Relaxed structures: Bi2Se3

In Bi2Se3, every Se atom was replaced by S or Te. Each began in the structure of Bi2Se3, and the atoms and the lattice relaxed within its symmetry.

Bi2Se3 (Pnma), relaxed in PBE (VASP):
{"group": "Pnma", "cell": {"a": 12.63, "b": 4.161, "c": 11.599}, "sites": [["Bi", "4c", 0.0237, 0.25, 0.3311], ["Bi", "4c", 0.147, 0.75, 0.0377], ["Se", "4c", 0.0504, 0.25, 0.8639], ["Se", "4c", 0.1264, 0.75, 0.4526], ["Se", "4c", 0.2112, 0.25, 0.194]]}

Bi2S3 (Pnma), relaxed in PBE (VASP):
{"group": "Pnma", "cell": {"a": 11.842, "b": 4.018, "c": 11.184}, "sites": [["Bi", "4c", 0.0209, 0.25, 0.3271], ["Bi", "4c", 0.154, 0.75, 0.0327], ["S", "4c", 0.047, 0.25, 0.8699], ["S", "4c", 0.1225, 0.75, 0.4461], ["S", "4c", 0.21, 0.25, 0.1905]]}

Bi2Te3 (Pnma), unstable to distortion according to a learned potential, relaxed in PBE (VASP):
{"group": "Pnma", "cell": {"a": 14.003, "b": 4.4, "c": 12.235}, "sites": [["Bi", "4c", 0.027, 0.25, 0.3357], ["Bi", "4c", 0.136, 0.75, 0.0421], ["Te", "4c", 0.0535, 0.25, 0.8554], ["Te", "4c", 0.1291, 0.75, 0.4608], ["Te", "4c", 0.2089, 0.25, 0.1958]]}

Bi2S3 (Pnma), held on the lattice of Bi2Se3, relaxed in PBE (VASP):
{"group": "Pnma", "cell": {"a": 12.633, "b": 4.161, "c": 11.598}, "sites": [["Bi", "4c", 0.0289, 0.25, 0.3291], ["Bi", "4c", 0.1372, 0.75, 0.036], ["S", "4c", 0.049, 0.25, 0.8735], ["S", "4c", 0.115, 0.75, 0.4419], ["S", "4c", 0.1939, 0.25, 0.184]]}
